Crystal record: BaSnCl4 (P4/mmm)

BaSnCl4 was built from BaPbCl4 (P4/mmm) by replacing Pb by Sn.

Method
HSE06: hybrid DFT (VASP), gave the structure
G0W0@HSE06: many-body GW (VASP), at the HSE06 geometry
r2SCAN: meta-GGA DFT (VASP), relaxed for itself

Computing times, on virtual CPUs of a shared Intel Xeon server
Method | k-points | One run
HSE06 (VASP) | 3×3×2 | 5.2 min on 1 CPU
r2SCAN (VASP) | 5×5×4 | 2 min on 1 CPU
SCAN (VASP) | 5×5×4 | 2.4 min on 1 CPU
r2SCANh (VASP) | 3×3×2 | 85 s on 8 CPUs
G0W0@HSE06 (VASP) | 3×3×2 | 20 min on 16 CPUs
QSGW (VASP) | 2×2×2 | 69 min on 8 CPUs
RPA@r2SCAN (VASP) | n/a | 1.9 h on 16 CPUs
G0W0+BSE (VASP) | 5×5×4 | 11 min on 16 CPUs
One run is the wall time to compute the 6-atom cell from scratch, at fixed geometry with those k-points, plus any analysis of its bands, orbitals and charges, which differs between methods. Semilocal runs correct the energies, forces and stresses of HSE06 (VASP) and r2SCANh (VASP) for a coarse k-mesh, and a single run's time leaves them out. The time of a method with +BSE in its name includes its semilocal bands and screening, but not the run whose gap it borrows. The RPA's time for a cell covers about twenty starts of its program, on the primitive cell and several k-meshes, which count as one run.

A machine-learned potential finds that this structure, once disturbed, distorts and gains at least 20 meV per atom. The G0W0@HSE06 k-mesh misses a band edge, which was reached by a step of 0.18 eV along the r2SCAN bands. The HSE06 k-mesh is coarse, which can put its gap about 0.05 eV off.

Structure
The crystal is tetragonal, P4/mmm (No. 123), with a = 5.028 Å, c = 7.157 Å. Its sites are Cl 4i (0, 1/2, 0.263); Ba 1a (0, 0, 0); Sn 1d (1/2, 1/2, 1/2).

Properties
Band gap (eV): HSE06 gives 3.50, G0W0@HSE06 gives 4.56, r2SCAN gives 2.92
Formation energy (eV/atom): HSE06 gives −1.847, r2SCAN gives −1.984
Volume per atom (Å³): HSE06 gives 30.16, r2SCAN gives 30.05
Bulk modulus (GPa): HSE06 gives 36, r2SCAN gives 37
Harmonic-mean electron mass (m_e): r2SCAN gives 0.463
Harmonic-mean hole mass (m_e): r2SCAN gives 1.33

In HSE06 the gap is indirect; the conduction edge is mainly Sn p. QSGW tends to overestimate gaps. The self-consistent QSGW in the program VASP gives a band gap of 4.93 eV. Local-orbital LDA in the program SIESTA disagrees on the volume per atom, giving 27.51 Å³. Excitons were added by the Bethe-Salpeter equation (G0W0+BSE, in VASP), on r2SCAN bands moved rigidly to the gap of G0W0@HSE06. The equation's k-mesh and limited bands can put its refractive index 5% off, or 10% near the absorption edge. Too narrow a borrowed gap puts the excitons too low by as much, and an index too high. In G0W0+BSE, the mean refractive index at 589 nm is 2.04.

Stability
At 0 K, PBEsol in the program GPAW finds it unstable, with imaginary vibration at the zone centre (down to 46i cm⁻¹), though local-orbital LDA in the program SIESTA finds no imaginary vibration at the zone centre. The RPA's numerical error is about 5 meV per atom in a crystal with a clear gap and 15 in one without, or at times three times that, so it doesn't resolve smaller differences. In RPA@r2SCAN (VASP), at the HSE06 geometry, this crystal's formation energy from the elements is −1.978 eV/atom.